Monoclinic NaYSeS from first principles

NaYSeS was built from NaYS2 (R-3m) by replacing 50% of the S by Se in an ordered pattern.

How was it computed?
The geometry is from r2SCAN (our DFT code, 500 eV cutoff) under symmetry constraints. Single-point runs followed with the hybrid HSE06@PBE (GPAW). Values from PBEsol (our DFT code) follow a separate relaxation.

Computing times, on virtual CPUs of a shared Intel Xeon (Granite Rapids) server
Method | k-points | One run
r2SCAN (our DFT code) | 4×4×4 | 3.6 min on 1 CPU
PBEsol (our DFT code) | 4×4×4 | 2.3 min on 1 CPU
TPSS (VASP) | 4×4×4 | not given
HSE06@PBE (GPAW) | 2×2×2 | not given
One run is the wall time to compute the 12-atom cell from scratch, at fixed geometry with those k-points, plus any analysis of its bands, orbitals and charges, which differs between methods.

The formation energy's elemental references include the S8 molecule.

Where are the atoms?
The crystal is monoclinic (Cm). Its primitive cell in extended XYZ format, in Å:
12
Lattice="6.0803 -3.5104 0.0091 6.0804 3.5107 0.0046 -2.0191 1.1657 6.7794" pbc="T T T"
Na 6.032 -3.479 0.026
Na 4.002 0.026 0.021
Na 8.208 -0.058 0.022
Se 6.085 3.496 4.999
Se 4.068 0.004 4.999
Se 6.072 1.175 1.763
S 8.094 0.008 4.875
S 4.069 -2.343 1.888
S 2.036 1.158 1.883
Y 2.059 -1.187 3.364
Y 6.111 -1.189 3.368
Y 4.002 2.37 3.382

What does the calculation predict?
Band gap (eV): r2SCAN gives 2.47, HSE06@PBE gives 3.06, PBEsol gives 1.90
Formation energy (eV/atom): r2SCAN gives −2.084, PBEsol gives −1.807
Volume per atom (Å³): r2SCAN gives 24.13, PBEsol gives 23.50
Mean static permittivity: r2SCAN gives 12.7, PBEsol gives 13.9

In r2SCAN the gap is indirect; the valence edge is mainly Se p and S p; the conduction edge is mainly Y d.

What is known of its stability?
At 0 K, r2SCAN finds no imaginary vibration at the zone centre. Its r2SCAN energy of mixing from NaYS2 and NaYSe2 in the R-3m structure is +6 meV/atom.